Relaxed structures: CoBr2

A uniaxial stress strained a sheet of CoBr2 along a shortest lattice vector. Positive strain is tensile. The atoms and the rest of the lattice relaxed, so that the only stress is the imposed one.

A sheet of CoBr2, +0.8% uniaxial strain along a shortest lattice vector, spin-polarized, relaxed in PBEsol (GPAW):
3
Lattice="3.6506 0 0 -1.8253 3.1218 0 0 0 15.6527" pbc="T T F"
Br 1.825 1.034 6.4
Co 0 0 7.826
Br 0 2.088 9.253

A sheet of CoBr2, +1.6% uniaxial strain along a shortest lattice vector, spin-polarized, relaxed in PBEsol (GPAW):
3
Lattice="3.6795 0 0 -1.8398 3.1082 0 0 0 15.6527" pbc="T T F"
Br 1.84 1.023 6.403
Co 0 0 7.826
Br 0 2.085 9.25

A sheet of CoBr2, +2.4% uniaxial strain along a shortest lattice vector, spin-polarized, relaxed in PBEsol (GPAW):
3
Lattice="3.7085 0 0 -1.8543 3.0966 0 0 0 15.6527" pbc="T T F"
Br 1.854 1.014 6.406
Co 0 0 7.826
Br 0 2.083 9.247

A sheet of CoBr2, +2.4% uniaxial strain along a shortest lattice vector, other dimensions held, spin-polarized, relaxed in PBEsol (GPAW):
3
Lattice="3.7085 0 0 -1.8543 3.1364 0 0 0 15.6527" pbc="T T F"
Br 1.854 1.034 6.416
Co 0 0 7.826
Br 0 2.102 9.236
